Relaxed structures: Ti2N2O

In Ti2N2O, every Ti atom was replaced by Si, Ge, Zr or Hf. Each began in the structure of Ti2N2O, and the atoms and the lattice relaxed within its symmetry.

Ti2N2O (Cmc21), relaxed in PBE (VASP):
{"group": "Cmc2_1", "cell": {"a": 10.093, "b": 6.052, "c": 5.466}, "sites": [["N", "8b", 0.227, 0.111, 0.6059], ["O", "4a", 0, 0.1946, 0.2397], ["Ti", "8b", 0.1785, 0.155, 0.2706]]}

Ti2N2O (Cmc21), relaxed in PBEsol (SIESTA):
{"group": "Cmc2_1", "cell": {"a": 10.052, "b": 5.965, "c": 5.426}, "sites": [["N", "8b", 0.2254, 0.1084, 0.6065], ["O", "4a", 0, 0.2029, 0.2361], ["Ti", "8b", 0.1773, 0.1592, 0.2718]]}

Si2N2O (Cmc21), relaxed in PBE (VASP):
{"group": "Cmc2_1", "cell": {"a": 8.966, "b": 5.548, "c": 4.896}, "sites": [["N", "8b", 0.2196, 0.1234, 0.6149], ["O", "4a", 0, 0.2088, 0.2213], ["Si", "8b", 0.1772, 0.1503, 0.2708]]}

Si2N2O (Cmc21), relaxed in PBEsol (SIESTA):
{"group": "Cmc2_1", "cell": {"a": 8.918, "b": 5.477, "c": 4.848}, "sites": [["N", "8b", 0.2108, 0.1273, 0.6215], ["O", "4a", 0, 0.2315, 0.2051], ["Si", "8b", 0.1744, 0.1542, 0.2723]]}

Ge2N2O (Cmc21), relaxed in PBE (VASP):
{"group": "Cmc2_1", "cell": {"a": 9.433, "b": 5.839, "c": 5.179}, "sites": [["Ge", "8b", 0.1752, 0.154, 0.2755], ["N", "8b", 0.209, 0.1279, 0.6243], ["O", "4a", 0, 0.241, 0.1932]]}

Ge2N2O (Cmc21), relaxed in PBEsol (SIESTA):
{"group": "Cmc2_1", "cell": {"a": 9.33, "b": 5.742, "c": 5.129}, "sites": [["Ge", "8b", 0.1722, 0.1581, 0.2761], ["N", "8b", 0.1972, 0.1349, 0.632], ["O", "4a", 0, 0.264, 0.1765]]}

Zr2N2O (I4/mmm), relaxed in PBEsol (SIESTA):
{"group": "I4/mmm", "cell": {"a": 3.994, "c": 11.051}, "sites": [["N", "4d", 0, 0.5, 0.25], ["O", "2b", 0, 0, 0.5], ["Zr", "4e", 0, 0, 0.3227]]}

Hf2N2O (Cmc21), relaxed in PBE (VASP):
{"group": "Cmc2_1", "cell": {"a": 10.923, "b": 6.382, "c": 5.829}, "sites": [["Hf", "8b", 0.1768, 0.1597, 0.2715], ["N", "8b", 0.2283, 0.1063, 0.605], ["O", "4a", 0, 0.1944, 0.2397]]}

Hf2N2O (Cmc21), held on the lattice of Ti2N2O, relaxed in PBE (VASP):
{"group": "Cmc2_1", "cell": {"a": 10.093, "b": 6.052, "c": 5.466}, "sites": [["Hf", "8b", 0.1665, 0.1746, 0.271], ["N", "8b", 0.1861, 0.1344, 0.6378], ["O", "4a", 0, 0.3059, 0.1752]]}

Hf2N2O (Cmc21), held on the lattice of Ti2N2O, relaxed in PBEsol (SIESTA):
{"group": "Cmc2_1", "cell": {"a": 10.052, "b": 5.965, "c": 5.426}, "sites": [["Hf", "8b", 0.1652, 0.1772, 0.2711], ["N", "8b", 0.1837, 0.1362, 0.6397], ["O", "4a", 0, 0.3118, 0.1711]]}
